Relaxed structures: CoB

Films of CoB with (110) faces were cut to different thicknesses. Each has the bulk's composition, and bare surfaces. The in-plane lattice was held at the bulk's, and all atoms relaxed.

The (110) surface of CoB (Pnma), 3.9 Å film, spin-polarized, relaxed in PBEsol (VASP):
12
Lattice="5.9231 0 0 0 3.884 0 0 0 16.5375" pbc="T T F"
Co 3.839 0.505 6.93
B 1.898 0.529 7.095
B 4.426 2.407 7.07
Co 2.421 2.465 7.472
Co 0.154 1.424 7.722
B 0.657 3.37 7.778
B 4.303 1.428 8.76
Co 4.806 3.366 8.816
Co 2.538 0.523 9.066
B 3.061 2.471 9.442
B 0.533 0.465 9.467
Co 1.12 2.447 9.607

The (110) surface of CoB (Pnma), 5.2 Å film, relaxed in PBEsol (VASP):
16
Lattice="5.9231 0 0 0 3.884 0 0 0 17.8447" pbc="T T F"
Co 3.854 0.464 6.698
B 4.444 2.399 6.918
B 1.933 0.508 7.113
Co 2.489 2.426 7.515
Co 0.227 1.406 7.827
B 0.798 3.382 8.045
B 4.144 1.41 8.373
Co 4.783 3.351 8.688
Co 2.353 0.533 9.156
B 2.992 2.475 9.472
B 0.414 0.502 9.799
Co 0.986 2.478 10.017
Co 4.647 1.458 10.33
B 5.203 3.376 10.732
B 2.692 1.485 10.927
Co 3.283 3.42 11.147

The (110) surface of CoB (Pnma), 6.5 Å film, relaxed in PBEsol (VASP):
20
Lattice="5.9231 0 0 0 3.884 0 0 0 19.1519" pbc="T T F"
Co 3.841 0.467 6.715
B 4.416 2.403 6.939
B 1.944 0.529 7.142
Co 2.482 2.441 7.566
Co 0.203 1.452 7.735
B 0.775 3.423 8.011
B 4.109 1.413 8.404
Co 4.742 3.363 8.731
Co 2.388 0.519 9.225
B 0.36 0.516 9.586
B 3.03 2.458 9.565
Co 1.002 2.461 9.927
Co 4.571 1.421 10.421
B 5.204 3.355 10.748
B 2.615 1.481 11.141
Co 3.187 3.394 11.417
Co 0.908 0.499 11.586
B 1.445 2.471 12.01
B 4.896 0.461 12.213
Co 5.471 2.409 12.437

The (110) surface of CoB (Pnma), 7.8 Å film, relaxed in PBEsol (VASP):
24
Lattice="5.9231 0 0 0 3.884 0 0 0 20.4591" pbc="T T F"
Co 3.864 0.445 6.728
B 4.446 2.387 6.952
B 1.939 0.496 7.102
Co 2.49 2.414 7.51
Co 0.216 1.43 7.767
B 0.782 3.397 8.023
B 4.129 1.4 8.414
Co 4.747 3.351 8.761
Co 2.36 0.493 9.139
B 3.009 2.421 9.489
B 0.339 0.502 9.627
Co 0.988 2.447 10.006
Co 4.578 1.437 10.453
B 5.226 3.382 10.832
B 2.557 1.463 10.97
Co 3.206 3.391 11.32
Co 0.819 0.533 11.698
B 1.437 2.484 12.045
B 4.784 0.487 12.436
Co 5.35 2.454 12.692
Co 3.076 1.47 12.949
B 3.627 3.388 13.357
B 1.12 1.497 13.507
Co 1.702 3.439 13.731
